Relaxed structures: TaMoSe4

In TaMoSe4, one Se atom in 16 (next to 3 Ta) was replaced by As or Br. All runs used one cell of 24 atoms, in which the atoms and the lattice relaxed.

As substituting for Se (next to 3 Ta) in TaMoSe4 (P-6m2), 1 in 16, relaxed in PBE+D3(BJ):
{"group": "P3m1", "cell": {"a": 6.729, "c": 12.265}, "sites": [["As", "1a", 0, 0, 0.6452], ["Mo", "1c", "2/3", "1/3", 0.9969], ["Mo", "3d", 0.1665, 0.3331, 0.9978], ["Se", "1a", 0, 0, 0.361], ["Se", "1b", "1/3", "2/3", 0.1313], ["Se", "1b", "1/3", "2/3", 0.8647], ["Se", "3d", 0.0002, 0.5001, 0.6396], ["Se", "3d", 0.0015, 0.5007, 0.3643], ["Se", "3d", 0.3312, 0.1656, 0.864], ["Se", "3d", 0.3342, 0.1671, 0.131], ["Ta", "1c", "2/3", "1/3", 0.5015], ["Ta", "3d", 0.1629, 0.3258, 0.5032]]}

Br substituting for Se (next to 3 Ta) in TaMoSe4 (P-6m2), 1 in 16, relaxed in PBE+D3(BJ):
{"group": "P3m1", "cell": {"a": 6.719, "c": 12.603}, "sites": [["Br", "1a", 0, 0, 0.6321], ["Mo", "1c", "2/3", "1/3", 0.0026], ["Mo", "3d", 0.1668, 0.3335, 0.0025], ["Se", "1a", 0, 0, 0.3709], ["Se", "1b", "1/3", "2/3", 0.1324], ["Se", "1b", "1/3", "2/3", 0.8718], ["Se", "3d", 0.3329, 0.1664, 0.1327], ["Se", "3d", 0.3335, 0.1668, 0.8722], ["Se", "3d", 0.5009, 0.0018, 0.3601], ["Se", "3d", 0.501, 0.002, 0.6342], ["Ta", "1c", "2/3", "1/3", 0.4967], ["Ta", "3d", 0.1765, 0.353, 0.4963]]}
